Monoclinic GaAl5PSb4As from first principles

GaAl5PSb4As was modelled from GaAl5PAs5 (Pm; itself made from AlAs by substitution) by replacing 80% of the As by Sb in an ordered pattern.

The geometry is from PBE (VASP, 450 eV cutoff) under symmetry constraints. Single-point runs followed with the hybrid HSE06@PBE (GPAW). Values from the machine-learned potential PET-OMat-S follow a separate relaxation.

Computing times, on virtual CPUs of a shared server
Method | k-points | One run
PBE (VASP) | 4×7×3 | not given
HSE06@PBE (GPAW) | 2×4×2 | 4.1 min on 4 CPUs
PET-OMat-S | n/a | under 1 s on 1 CPU
One run is the wall time to compute the 12-atom cell from scratch, at fixed geometry with those k-points, plus any analysis of its bands, orbitals and charges, which differs between methods.

The formation energy's elemental references include orthorhombic P.

The crystal is monoclinic (Pm). Its primitive cell in POSCAR format:
GaAl5PSb4As
1.0
-7.3767 0 0.0003
0 4.2569 0
0.0004 0 -10.4241
Al P Ga Sb As
5 1 1 4 1
Direct
0.9872 0 0.9837
0.5154 0.5 0.0103
0.6704 0 0.3234
0.8516 0.5 0.6768
0.3102 0 0.6774
0.9949 0 0.7504
0.1641 0.5 0.3281
0.164 0.5 0.074
0.8342 0.5 0.4202
0.333 0 0.4179
0.5021 0.5 0.7556
0.6728 0 0.0822

Ga has 4 Sb at 2.62 to 2.65 Å.

Band gap (eV): PBE gives 0.46, HSE06@PBE gives 1.05
Formation energy (eV/atom): PBE gives −0.250, PET-OMat-S gives −0.242
Volume per atom (Å³): PBE gives 27.28, PET-OMat-S gives 27.26
Bulk modulus (GPa): PET-OMat-S gives 55
Harmonic-mean electron mass (m_e): PBE gives 0.117
Harmonic-mean hole mass (m_e): PBE gives 0.16

In PBE the gap is direct; the valence edge is mainly Sb p.

At 0 K, PET-OMat-S finds no imaginary vibration in a supercell of 24 atoms. Its PBE energy of mixing from GaAl5PAs5 and GaAl5PSb5 in the Pm structure is +10 meV/atom.